Relaxed structures: ScAl5N6

One point defect at a time was put into ScAl5N6: N vacancy (site 1 of 4); N vacancy (site 2 of 4); Al vacancy (site 2 of 3). The perfect cell has 24 atoms. Its lattice was held, and the atoms relaxed.

ScAl5N6 (R3), relaxed in r2SCAN (VASP):
{"group": "R3", "cell": {"a": 5.528, "c": 14.912}, "sites": [["Al", "3a", 0, 0, 0.1649], ["Al", "3a", 0, 0, 0.5034], ["Al", "9b", 0.0118, 0.6762, 0.9996], ["N", "3a", 0, 0, 0.2921], ["N", "3a", 0, 0, 0.6356], ["N", "3a", 0, 0, 0.9632], ["N", "9b", 0.0346, 0.6981, 0.1263], ["Sc", "3a", 0, 0, 0.8231]]}

A neutral N vacancy (site 1 of 4) in ScAl5N6 (R3), 24-atom cell, spin-polarized, relaxed in r2SCAN (VASP):
23
Lattice="2.764 -4.7874 0 2.764 4.7874 0 0 3.1916 9.9415" pbc="T T T"
Al 3.618 -3.19 0.002
Al 0.957 -1.538 0.002
Al 3.717 -0.059 0.002
N 3.777 -0.174 1.901
N 0.725 1.603 1.901
N 3.79 3.358 1.901
Sc 2.764 1.596 2.341
Al 2.764 4.787 2.549
Al 2.764 -1.596 2.559
N 2.764 1.596 4.413
N 2.764 -1.596 4.519
Al 3.721 0.049 4.939
Al 0.946 1.54 4.939
Al 3.625 3.198 4.939
N 3.805 0.159 6.833
N 1 1.413 6.833
N 3.488 3.215 6.833
Sc 2.764 -1.596 7.264
Al 2.764 1.596 7.419
Al 2.764 4.787 7.514
N 2.764 1.596 9.324
N 2.764 -1.596 9.369
N 2.764 4.787 9.489

A neutral N vacancy (site 1 of 4) in ScAl5N6 (R3), 24-atom cell, spin-polarized, relaxed in PBE (Quantum ESPRESSO):
23
Lattice="2.7826 -4.8196 0 2.7826 4.8196 0 0 3.2131 10.0452" pbc="T T T"
Al 3.649 -3.211 0.001
Al 0.96 -1.555 0.001
Al 3.738 -0.054 0.001
N 3.794 -0.161 1.918
N 0.747 1.614 1.918
N 3.807 3.366 1.918
Sc 2.783 1.607 2.386
Al 2.783 -1.607 2.582
Al 2.783 4.82 2.559
N 2.783 1.607 4.458
N 2.783 -1.607 4.552
Al 3.747 0.044 4.995
Al 0.947 1.553 4.995
Al 3.654 3.223 4.995
N 3.822 0.147 6.908
N 0.999 1.437 6.908
N 3.527 3.236 6.908
Sc 2.783 -1.607 7.36
Al 2.783 1.607 7.497
Al 2.783 4.82 7.59
N 2.783 1.607 9.421
N 2.783 -1.607 9.466
N 2.783 4.82 9.574

A neutral N vacancy (site 2 of 4) in ScAl5N6 (R3), 24-atom cell, spin-polarized, relaxed in r2SCAN (VASP):
23
Lattice="2.764 -4.7874 0 2.764 4.7874 0 0 3.1916 9.9415" pbc="T T T"
Al 3.589 -3.204 0.004
Al 3.703 -0.083 0
N 3.771 -0.179 1.892
N 0.719 1.614 1.899
N 3.783 3.352 1.866
Sc 2.766 1.596 2.284
Al 2.747 -1.588 2.526
Al 2.764 4.786 2.463
N 2.802 1.615 4.399
N 2.789 4.818 4.375
N 2.759 -1.562 4.499
Al 0.982 1.597 4.904
Al 3.744 0.065 4.972
Al 3.631 3.228 4.977
N 3.802 0.156 6.863
N 3.508 3.226 6.876
Sc 2.815 -1.719 7.258
Al 2.729 1.58 7.418
Al 2.785 4.814 7.593
N 2.749 1.584 9.319
N 2.744 -1.599 9.382
N 2.73 4.743 9.559
Al 0.932 1.635 9.901

A neutral N vacancy (site 2 of 4) in ScAl5N6 (R3), 24-atom cell, spin-polarized, relaxed in PBE (Quantum ESPRESSO):
23
Lattice="2.7826 -4.8196 0 2.7826 4.8196 0 0 3.2131 10.0452" pbc="T T T"
Al 3.622 -3.224 -0.001
N 3.788 -0.166 1.909
N 0.74 1.623 1.912
N 3.8 3.358 1.891
Sc 2.782 1.605 2.335
Al 2.768 -1.602 2.549
Al 2.783 4.819 2.489
N 2.819 1.622 4.446
N 2.808 4.848 4.42
N 2.781 -1.577 4.536
Al 3.767 0.057 5.026
Al 0.985 1.607 4.975
Al 3.662 3.246 5.028
N 3.81 0.144 6.935
N 3.549 3.252 6.945
Sc 2.827 -1.712 7.354
Al 2.743 1.597 7.494
Al 2.802 4.853 7.654
N 2.765 1.597 9.414
N 2.765 -1.614 9.474
N 2.752 4.782 9.634
Al 0.938 1.641 10.014
Al 3.725 3.138 10.043

A neutral Al vacancy (site 2 of 3) in ScAl5N6 (R3), 24-atom cell, spin-polarized, relaxed in r2SCAN (VASP):
23
Lattice="2.764 -4.7874 0 2.764 4.7874 0 0 3.1916 9.9415" pbc="T T T"
Al 3.606 -3.191 0.044
Al 3.642 -0.072 0.052
N 3.77 -0.153 1.909
N 0.73 1.649 1.902
N 3.811 3.405 2.155
Sc 2.769 1.624 2.267
Al 2.744 4.858 2.48
Al 2.82 -1.573 2.599
N 2.772 1.588 4.376
N 2.773 4.797 4.359
N 2.795 -1.605 4.529
Al 3.638 3.197 4.929
Al 3.734 0.047 4.953
Al 0.967 1.528 4.971
N 3.8 0.128 6.814
N 3.514 3.19 6.798
N 1.008 1.399 6.855
Sc 2.772 -1.623 7.283
Al 2.777 1.578 7.367
Al 2.766 4.753 7.518
N 3.009 1.569 9.224
N 2.563 -1.36 9.331
N 2.6 4.548 9.43

A neutral Al vacancy (site 2 of 3) in ScAl5N6 (R3), 24-atom cell, spin-polarized, relaxed in PBE (Quantum ESPRESSO):
23
Lattice="2.7826 -4.8196 0 2.7826 4.8196 0 0 3.2131 10.0452" pbc="T T T"
Al 3.623 -3.194 0.051
Al 3.681 -0.065 0.059
N 3.788 -0.128 1.933
N 0.759 1.666 1.925
N 3.824 3.41 2.175
Sc 2.789 1.64 2.348
Al 2.772 4.888 2.501
Al 2.829 -1.577 2.612
N 2.786 1.593 4.438
N 2.789 4.831 4.408
N 2.814 -1.619 4.556
Al 3.751 0.033 5.005
Al 0.964 1.547 5.028
Al 3.675 3.217 4.971
N 3.81 0.103 6.881
N 1.006 1.421 6.929
N 3.559 3.203 6.859
Sc 2.787 -1.638 7.407
Al 2.798 1.585 7.445
Al 2.783 4.774 7.557
N 3.042 1.598 9.313
N 2.59 -1.354 9.438
N 2.598 4.551 9.477
